Crystal record: As2FeGaO6 (R3)

As2FeGaO6 was built from Sb2FeGaO6 (R3; itself made from BiFeO3 by substitution) by replacing Sb by As.

PBEsol: plane-wave DFT (VASP), gave the structure
PBE+U: local-orbital DFT (SIESTA; U = 4 eV on Fe 3d), at the PBEsol geometry
MACE-MPA-0: machine-learned potential, relaxed for itself

Computing times, on virtual CPUs of a shared server
Method | k-points | One run
PBEsol (VASP) | 6×6×6 | not given
PBE+U (SIESTA) | 6×6×6 | 1.7 min on 4 CPUs
MACE-MPA-0 | n/a | under 1 s on 1 CPU
One run is the wall time to compute the 10-atom cell from scratch, at fixed geometry with those k-points, plus any analysis of its bands, orbitals and charges, which differs between methods.

A machine-learned potential finds that this structure, once disturbed, distorts and gains at least 6 meV per atom. The relaxed crystal lies within 0.1 Å of the higher symmetry R3m. In a test of crystals so near a higher symmetry, about one in twenty had stopped over 1 meV per atom short of its minimum. The spins were started parallel, and another order may lie lower.

The crystal is trigonal (R3). Its primitive cell in fractional coordinates:
a, b, c = 5.809, 5.809, 5.809 Å; α, β, γ = 56.46°, 56.46°, 56.46°
O 0.9604 0.949 0.4148
O 0.949 0.4148 0.9604
O 0.4148 0.9604 0.949
O 0.4622 0.9116 0.4523
O 0.9116 0.4523 0.4622
O 0.4523 0.4622 0.9116
Fe 0.221 0.221 0.221
Ga 0.7197 0.7197 0.7197
As 0.5309 0.5309 0.5309
As 0.032 0.032 0.032

Property | Method and value
Band gap (eV) | PBEsol gives 0.45, PBE+U gives 1.68
Formation energy (eV/atom) | PBEsol gives −1.351
Spin moment per atom (μB) | PBEsol gives 0.50, PBE+U gives 0.50
Volume per atom (Å³) | PBEsol gives 12.73, MACE-MPA-0 gives 13.62
Harmonic-mean electron mass (m_e) | PBEsol gives 2.231, PBE+U gives 1.781
Harmonic-mean hole mass (m_e) | PBE+U gives 1.52

In PBEsol the valence edge is mainly O p and Fe d; the conduction edge is mainly Fe d.

At 0 K, MACE-MPA-0 finds almost no stiffness against one strain.